Monoclinic HfZrSn2O8 from first principles

HfZrSn2O8 was built from HfTiO4 (Pmc21; itself made from TiO2 by substitution) by replacing 50% of the Hf by Zr in an ordered pattern, then replacing Ti by Sn.

Method
Structure relaxed by PBEsol in the program VASP. Also run on that structure: the hybrid HSEsol (VASP). Relaxed separately: the machine-learned potential PET-OMat-S.

Computing times, on virtual CPUs of a shared server
Method | k-points | One run
PBEsol (VASP) | 6×9×4 | 2.9 min on 4 CPUs
r2SCAN (VASP) | 6×9×4 | 6.6 min on 4 CPUs
HSEsol (VASP) | 3×5×2 | 3.9 min on 12 CPUs
PET-OMat-S | n/a | under 1 s on 1 CPU
One run is the wall time to compute the 12-atom cell from scratch, at fixed geometry with those k-points, plus any analysis of its bands, orbitals and charges, which differs between methods.

An atom moved by 1.0 Å as the cell relaxed, so its bonds may not be those that it was built with.

Properties
Property | Method and value
Band gap (eV) | PBEsol gives 2.65, HSEsol gives 4.32
Formation energy (eV/atom) | PBEsol gives −2.446
Volume per atom (Å³) | PBEsol gives 18.70, PET-OMat-S gives 19.07
Bulk modulus (GPa) | PET-OMat-S gives 35
Harmonic-mean electron mass (m_e) | PBEsol gives 0.596

In PBEsol the gap is indirect; the valence edge is mainly O p; the conduction edge is mainly Sn s and O p.

Stability
At 0 K, PET-OMat-S finds no imaginary vibration in a supercell of 48 atoms.

Structure
The crystal is monoclinic (Pm). Its primitive cell in extended XYZ format, in Å:
12
Lattice="0 0.0002 -5.9806 3.9392 0 0 0 -9.5235 -0.0002" pbc="T T T"
O 0 -3.024 -3.104
O 1.97 -4.441 -5.086
O 0 -0.669 -0.75
O 1.97 -1.486 -2.988
O 0 -6.484 -0.137
O 1.97 -5.122 -2.086
O 0 -8.833 -3.738
O 1.97 -8.021 -5.969
Sn 0 -0.965 -2.684
Sn 0 -8.544 -5.672
Zr 1.97 -3.625 -3.33
Hf 1.97 -5.925 -0.341

Hf has 5 O at 1.92 to 2.13 Å; Zr has 5 O at 1.94 to 2.17 Å; Sn has 5 O at 1.96 to 2.11 Å.